Computed properties of AgRhCuAl3 (P4mm)

This crystal was derived from IrRhCuAl3 (P4mm; itself made from IrAl by substitution) by replacing Ir by Ag.

How was it computed?
PBEsol: plane-wave DFT, gave the structure
PET-OMat-S: machine-learned potential, relaxed for itself

Computing times, on virtual CPUs of a shared Intel Xeon (Granite Rapids) server
Method | k-points | One run
PBEsol | 12×12×4 | 76 s on 1 CPU
r2SCAN | 12×12×4 | 46 s on 1 CPU
PET-OMat-S | n/a | under 1 s on 1 CPU
One run is the wall time to compute the 6-atom cell from scratch, at fixed geometry with those k-points, plus any analysis of its bands, orbitals and charges, which differs between methods.

The plasma energy is the unscreened one, from the bands' slopes on the Fermi surface, which was sampled on a fine grid of its own, and not on the k-mesh. It is not the plasmon's energy, which is shifted by transitions between bands. Among metals that have been measured, Drude fits to optical data mostly come within 10% of such values for simple and noble metals. They are up to about 40% lower for transition metals and their compounds, and lower still for strongly correlated ones. The mean over directions is a root mean square. The resistivity is only the part that phonons cause in a perfect, ordered crystal, by the Boltzmann equation with harmonic phonons and no thermal expansion. In tests, half of 39 compounds measured 1.2 to 2 times PBEsol's, in part from their defects. A third measured more, carbides often several times as much, and a few somewhat less. The mean over directions is the inverse of the mean conductivity, and is near a polycrystal's value.

Where are the atoms?
The crystal is tetragonal (P4mm). Its primitive cell in extended XYZ format, in Å:
6
Lattice="3.0306 0 0 0 3.0306 0 0 0 9.1395" pbc="T T T"
Al 0 0 8.937
Al 0 0 6.105
Al 0 0 3.237
Cu 1.515 1.515 4.65
Rh 1.515 1.515 7.53
Ag 1.515 1.515 1.529

What does the calculation predict?
Property | PBEsol | PET-OMat-S
Formation energy (eV/atom) | −0.443 | −0.431
Volume per atom (Å³) | 13.99 | 14.44
Resistivity from phonons at 300 K (mean over directions), in μΩ cm | 20.5 | n/a
Drude plasma energy (mean over directions), in eV | 5.84 | n/a

It has no band gap in PBEsol.

What is known of its stability?
At 0 K, PBEsol finds no imaginary vibration in a supercell of 108 atoms, though PET-OMat-S finds almost no stiffness against one strain.